Orthorhombic Sr2LuFeO5 from first principles

The starting structure is that of Sr2ScGaO5 (Ima2), with Ga replaced by Fe, and Sc replaced by Lu. With the Lu_3 pseudopotential, Lu's bonds to O and F come out up to about 1% shorter than in all-electron runs with the same functional, and volumes up to 4% smaller.

VASP relaxed the atoms and the lattice in PBE+U, with PBE PAW potentials (O, Fe_pv, Sr_sv, Lu_3), a 520 eV cutoff, Gaussian smearing of 0.05 eV, U = 5.3 eV on Fe d and 4×4×4 k-points along the computed cell's own vectors. r2SCAN was run once at that geometry, with no U, from the same starting spins. The spins are collinear and spin–orbit coupling is left out, so no moment has an orbital part. An atom's moment is the part within a sphere round it, so the atoms' moments needn't add up to the cell's. In a test, such moments on V to Ni lay typically 0.2 to 0.4 μB from measured ordered moments. In a test, a search of spin orders like the one below ended with antiparallel spins for three in four known antiferromagnets, and with parallel ones for seven in eight ferromagnets.

Computing times, on virtual CPUs of a shared Intel Xeon server
Method | k-points | Work | Runs | Total CPU time
PBE+U (VASP) | 4×4×4 | 1 cell of 18 atoms, relaxed | 5 | 1.9 h
r2SCAN (VASP) | 4×4×4 | 1 cell of 18 atoms, fixed geometry | 1 | 42 min
A total includes any relaxation, mostly from another method's geometry, and further runs for band edges, spin states, other properties or references, whose cells and meshes can differ.

The PBE+U formation energy is against the pure elements, each relaxed by the same method but with no U on Fe. It includes the fitted corrections of Wang et al. (2021) that the Materials Project uses: −0.687 eV for each O and −2.256 eV for each Fe. In a test on known compounds, such values lay typically 0.05 eV per atom from measured enthalpies, and over 0.18 in one case of ten. It doesn't show whether the crystal is stable against other compounds.

Net spin moment of the 18-atom cell: PBE+U gives 0.00 μB, r2SCAN gives 0.00 μB
Formation energy: PBE+U gives −3.031 eV/atom
Volume: PBE+U gives 15.47 Å³ per atom

In PBE+U the state given has antiparallel spins that cancel, and a gap at the computed k-points. Its spins started with sizes of 5 μB on Fe. The crystal was first relaxed from a start with parallel spins, and one other pattern of signs was then tried at that geometry. That lay 86 meV per atom of Fe below the first state, so it was relaxed in its turn and is the one given. The first had parallel spins, with a net moment of 10.00 μB for this cell. An order that wasn't tried may lie lower. The relaxation kept the symmetry of the atoms and their starting spins. Any distortions of under 0.02 Å were then averaged out.

The crystal is orthorhombic (Ima2). Its 18-atom cell in extended XYZ format, in Å:
18
Lattice="0 0 5.9433 0 6.1218 0 -7.6514 3.0609 2.9716" pbc="T T T"
O -7.372 7.677 4.478
O -0.28 1.505 1.507
O -0.28 1.555 4.478
O -7.372 7.627 7.45
O -2.228 3.55 2.82
O -5.424 5.633 5.792
O -5.424 3.55 2.82
O -2.228 5.633 5.792
O -3.826 2.051 5.038
O -3.826 7.132 2.067
Fe -3.826 6.544 6.134
Fe -3.826 2.638 3.162
Sr -1.737 3.168 6
Sr -5.915 6.015 3.028
Sr -5.915 3.168 6
Sr -1.737 6.015 3.028
Lu 0 3.061 2.975
Lu 0 0 0.003

Spin moments in μB, in the same order of atoms:
PBE+U: 0.00 0.00 0.00 0.00 −0.16 0.16 −0.16 0.16 0.00 0.00 4.16 −4.16 0.00 0.00 0.00 0.00 0.00 0.00
r2SCAN: 0.00 0.00 0.00 0.00 −0.21 0.21 −0.21 0.21 0.00 0.00 3.92 −3.92 0.00 0.00 0.00 0.00 0.00 0.00